Relaxed structures: MoB2

In MoB2, one Mo atom in 8 was replaced by Co, Cu or Pt. All runs used one cell of 24 atoms, in which the atoms and the lattice relaxed.

Co substituting for Mo in MoB2 (R-3m), 1 in 8, spin-polarized, relaxed in r2SCAN:
{"group": "R3m", "cell": {"a": 6.006, "c": 20.781}, "sites": [["B", "3a", 0, 0, 0.1819], ["B", "3a", 0, 0, 0.3316], ["B", "3a", 0, 0, 0.6682], ["B", "3a", 0, 0, 0.8179], ["B", "9b", 0.0006, 0.5003, 0.1808], ["B", "9b", 0.0011, 0.5006, 0.8181], ["B", "9b", 0.0027, 0.5014, 0.6682], ["B", "9b", 0.168, 0.336, 0.6664], ["Co", "3a", 0, 0, 0.0823], ["Mo", "3a", 0, 0, 0.9253], ["Mo", "9b", 0.0009, 0.5005, 0.0742], ["Mo", "9b", 0.1672, 0.3345, 0.2565]]}

Co substituting for Mo in MoB2 (R-3m), 1 in 8, spin-polarized, relaxed in PBEsol:
{"group": "R3m", "cell": {"a": 5.971, "c": 20.702}, "sites": [["B", "3a", 0, 0, 0.1821], ["B", "3a", 0, 0, 0.3317], ["B", "3a", 0, 0, 0.6676], ["B", "3a", 0, 0, 0.8175], ["B", "9b", 0.0003, 0.5002, 0.181], ["B", "9b", 0.0017, 0.5008, 0.8175], ["B", "9b", 0.0035, 0.5018, 0.6684], ["B", "9b", 0.168, 0.3361, 0.6661], ["Co", "3a", 0, 0, 0.0833], ["Mo", "3a", 0, 0, 0.9246], ["Mo", "9b", 0.0014, 0.5007, 0.0746], ["Mo", "9b", 0.002, 0.501, 0.9233]]}

Co substituting for Mo in MoB2 (R-3m), 1 in 8, spin-polarized, relaxed in HSE06:
{"group": "R3m", "cell": {"a": 5.995, "c": 20.691}, "sites": [["B", "3a", 0, 0, 0.183], ["B", "3a", 0, 0, 0.331], ["B", "3a", 0, 0, 0.6701], ["B", "3a", 0, 0, 0.8176], ["B", "9b", 0.0007, 0.5003, 0.6672], ["B", "9b", 0.0008, 0.5004, 0.181], ["B", "9b", 0.1673, 0.3345, 0.1521], ["B", "9b", 0.1681, 0.3362, 0.6663], ["Co", "3a", 0, 0, 0.0813], ["Mo", "3a", 0, 0, 0.9258], ["Mo", "9b", 0.0017, 0.5008, 0.0738], ["Mo", "9b", 0.1699, 0.3398, 0.2567]]}

Cu substituting for Mo in MoB2 (R-3m), 1 in 8, relaxed in r2SCAN:
{"group": "R3m", "cell": {"a": 6.006, "c": 20.97}, "sites": [["B", "3a", 0, 0, 0.1826], ["B", "3a", 0, 0, 0.3318], ["B", "3a", 0, 0, 0.6689], ["B", "3a", 0, 0, 0.8146], ["B", "9b", 0.0037, 0.5019, 0.6677], ["B", "9b", 0.004, 0.502, 0.1807], ["B", "9b", 0.1668, 0.3337, 0.1534], ["B", "9b", 0.1683, 0.3365, 0.666], ["Cu", "3a", 0, 0, 0.9096], ["Mo", "3a", 0, 0, 0.0756], ["Mo", "9b", 0.0043, 0.5022, 0.0776], ["Mo", "9b", 0.1671, 0.3342, 0.2602]]}

Cu substituting for Mo in MoB2 (R-3m), 1 in 8, relaxed in PBEsol:
{"group": "R3m", "cell": {"a": 5.98, "c": 20.868}, "sites": [["B", "3a", 0, 0, 0.1829], ["B", "3a", 0, 0, 0.3318], ["B", "3a", 0, 0, 0.6688], ["B", "3a", 0, 0, 0.8147], ["B", "9b", 0.0033, 0.5017, 0.6677], ["B", "9b", 0.0037, 0.5018, 0.181], ["B", "9b", 0.1668, 0.3336, 0.1531], ["B", "9b", 0.1683, 0.3367, 0.6659], ["Cu", "3a", 0, 0, 0.9107], ["Mo", "3a", 0, 0, 0.0756], ["Mo", "9b", 0.0038, 0.5019, 0.0773], ["Mo", "9b", 0.1671, 0.3343, 0.2601]]}

Cu substituting for Mo in MoB2 (R-3m), 1 in 8, relaxed in HSE06:
{"group": "R3m", "cell": {"a": 5.99, "c": 20.804}, "sites": [["B", "3a", 0, 0, 0.1857], ["B", "3a", 0, 0, 0.3308], ["B", "3a", 0, 0, 0.6692], ["B", "3a", 0, 0, 0.8171], ["B", "9b", 0.0006, 0.5003, 0.1804], ["B", "9b", 0.0032, 0.5016, 0.6676], ["B", "9b", 0.1684, 0.3369, 0.6654], ["B", "9b", 0.1689, 0.3378, 0.1526], ["Cu", "3a", 0, 0, 0.089], ["Mo", "3a", 0, 0, 0.9247], ["Mo", "9b", 0.0012, 0.5006, 0.0727], ["Mo", "9b", 0.1698, 0.3397, 0.2559]]}

Pt substituting for Mo in MoB2 (R-3m), 1 in 8, relaxed in r2SCAN:
{"group": "R3m", "cell": {"a": 6.021, "c": 21.138}, "sites": [["B", "3a", 0, 0, 0.1826], ["B", "3a", 0, 0, 0.3319], ["B", "3a", 0, 0, 0.6693], ["B", "3a", 0, 0, 0.8099], ["B", "9b", 0.0013, 0.5006, 0.8199], ["B", "9b", 0.0021, 0.5011, 0.6694], ["B", "9b", 0.0092, 0.5046, 0.1804], ["B", "9b", 0.1675, 0.3351, 0.6674], ["Mo", "3a", 0, 0, 0.0769], ["Mo", "9b", 0.0011, 0.5006, 0.077], ["Mo", "9b", 0.1676, 0.3352, 0.2596], ["Pt", "3a", 0, 0, 0.9083]]}

Pt substituting for Mo in MoB2 (R-3m), 1 in 8, relaxed in PBEsol:
{"group": "R3m", "cell": {"a": 5.997, "c": 21.02}, "sites": [["B", "3a", 0, 0, 0.1829], ["B", "3a", 0, 0, 0.3317], ["B", "3a", 0, 0, 0.6691], ["B", "3a", 0, 0, 0.8103], ["B", "9b", 0.0014, 0.5007, 0.8196], ["B", "9b", 0.0016, 0.5008, 0.6695], ["B", "9b", 0.0087, 0.5044, 0.1806], ["B", "9b", 0.1676, 0.3352, 0.6672], ["Mo", "3a", 0, 0, 0.0768], ["Mo", "9b", 0.0011, 0.5005, 0.0768], ["Mo", "9b", 0.1677, 0.3354, 0.2594], ["Pt", "3a", 0, 0, 0.9098]]}

Pt substituting for Mo in MoB2 (R-3m), 1 in 8, relaxed in HSE06:
{"group": "R3m", "cell": {"a": 6.008, "c": 20.935}, "sites": [["B", "3a", 0, 0, 0.1904], ["B", "3a", 0, 0, 0.3303], ["B", "3a", 0, 0, 0.6686], ["B", "3a", 0, 0, 0.8169], ["B", "9b", 0.0017, 0.5009, 0.6663], ["B", "9b", 0.1673, 0.3345, 0.5138], ["B", "9b", 0.1681, 0.3361, 0.664], ["B", "9b", 0.1713, 0.3425, 0.1525], ["Mo", "3a", 0, 0, 0.9235], ["Mo", "9b", 0.002, 0.501, 0.073], ["Mo", "9b", 0.1671, 0.3342, 0.2566], ["Pt", "3a", 0, 0, 0.0914]]}
